Co3Pt2Ni3 (R-3m)

The starting structure is that of Ni3Fe (Fm-3m), with Fe replaced by Pt and half of the Ni replaced by Co in one ordered arrangement.

Our DFT code relaxed the cell in r2SCAN, with our DFT code's soft PAW datasets, plane waves to 500 eV, Gaussian smearing of 0.1 eV. A copy was also relaxed with PBEsol (our DFT code) and the machine-learned potential MACE-MPA-0.

Computing times, on virtual CPUs of a shared AMD EPYC server
Method | k-points | One run
r2SCAN (our DFT code) | 11×11×11 | 1.8 min on 2 CPUs
r2SCAN (VASP) | 11×11×11 | not given
PBEsol (our DFT code) | 11×11×11 | 2.1 min on 1 CPU
r2SCAN+rVV10 (our DFT code) | 11×11×11 | 89 s on 2 CPUs
SCAN+rVV10 (VASP) | 11×11×11 | not given
HSE06 (our DFT code) | 9×9×9 | 80 s on 16 CPUs
MACE-MPA-0 | n/a | under 1 s on 1 CPU
PBEsol+DMFT (w2dynamics) | 10×10×10 | not given
One run is the wall time to compute the 8-atom cell from scratch, at fixed geometry with those k-points, plus any analysis of its bands, orbitals and charges, which differs between methods. DMFT's k-points and times are for primitive cells, which can have fewer atoms, and one run covers its bands and all the iterations of its loop.

A machine-learned potential finds that this structure, once disturbed, distorts and gains at least 138 meV per atom. r2SCAN tends to overstate a metal's moments. The density of states is a broadened average over interpolated bands, and can be 20% or more from the value at the Fermi level itself. Bulk Co3Pt2Ni3 was computed with parallel spins. At its relaxed geometry under PBEsol, the lower of two antiparallel starts ends within 15 meV per magnetic atom, so the true order is left open. A review of the runs doubts the spin moment per atom, density of states and formation energy from HSE06 (our DFT code), as the run may have ended in a false, metastable or unconverged electronic or spin state.

data_Co3Pt2Ni3
_symmetry_space_group_name_H-M 'R-3m'
_symmetry_Int_Tables_number 166
_cell_length_a 4.126
_cell_length_b 4.126
_cell_length_c 19.995
_cell_angle_alpha 90
_cell_angle_beta 90
_cell_angle_gamma 120
loop_
_atom_site_label
_atom_site_fract_x
_atom_site_fract_y
_atom_site_fract_z
Co1 0 0 0.1218
Co2 0 0 0.5
Ni1 0 0 0.3747
Ni2 0 0 0
Pt1 0 0 0.2496

Formation energy (eV/atom): r2SCAN gives −0.007, PBEsol gives 0.102, MACE-MPA-0 gives 0.060
Spin moment per atom (μB): r2SCAN gives 1.13, PBEsol gives 0.99
Volume per atom (Å³): r2SCAN gives 12.29, PBEsol gives 11.89, MACE-MPA-0 gives 12.48
Density of states at E_F (states/eV per atom): r2SCAN gives 0.86, PBEsol gives 1.52

It has no band gap in r2SCAN, and the states at the Fermi level are mainly Ni d and Co d. Dynamical mean-field theory (PBEsol+DMFT in w2dynamics; U = 7.3 eV and J = 0.88 eV on Co d; U = 8.5 eV and J = 0.93 eV on Ni d) describes the paramagnet at 600 K. Such results depend on U and J. The paramagnet is a metal whose carriers scatter off the localised d electrons of Co, so no mass enhancement is given. It has unscreened d moments of up to 1.8 μB.

At 0 K, MACE-MPA-0 finds it unstable against strain.